Computed properties of SbBN2 (Cmm2)

SbBN2 was derived from AlBN2 (Cmm2; itself made from BN by substitution) by replacing Al by Sb.

Method
VASP relaxed the cell in rev-vdW-DF2, with PBE PAW potentials (B, N, Sb), a 520 eV cutoff, Gaussian smearing of 0.1 eV.

Computing times, on virtual CPUs of a shared server
Method | k-points | One run
rev-vdW-DF2 (VASP) | 13×13×7 | not given
SCAN (GPAW) | 13×13×7 | 8.4 min on 4 CPUs
One run is the wall time to compute the 4-atom cell from scratch, at fixed geometry with those k-points, plus any analysis of its bands, orbitals and charges, which differs between methods.

The cell's proportions changed by 29% as it relaxed. A machine-learned potential finds that this structure, once disturbed, distorts and gains at least 372 meV per atom. The density of states is a broadened average over interpolated bands, and can be 20% or more from the value at the Fermi level itself. The Fermi velocity is from interpolated bands, which at times puts it 10 to 20% too low.

Structure
The crystal is orthorhombic (Cmm2). Its primitive cell in JSON:
{"lattice_angstrom": [[1.4029, -3.0951, 0.0], [1.4029, 3.0951, 0.0], [0.0, 0.0, 5.865]], "species": ["B", "N", "N", "Sb"], "fractional": [[0.0, 0.0, 0.996], [0.0, 0.0, 0.7496], [0.5, 0.5, 0.0975], [0.5, 0.5, 0.4903]]}

Stability
In rev-vdW-DF2 it is unstable against its elements.

Properties
Formation energy (eV/atom): rev-vdW-DF2 gives 0.241
Volume per atom (Å³): rev-vdW-DF2 gives 12.73
Density of states at E_F (states/eV per atom): rev-vdW-DF2 gives 0.37
Mean Fermi velocity (10⁵ m/s): rev-vdW-DF2 gives 4.4

It has no band gap in rev-vdW-DF2, and the states at the Fermi level are mainly N p.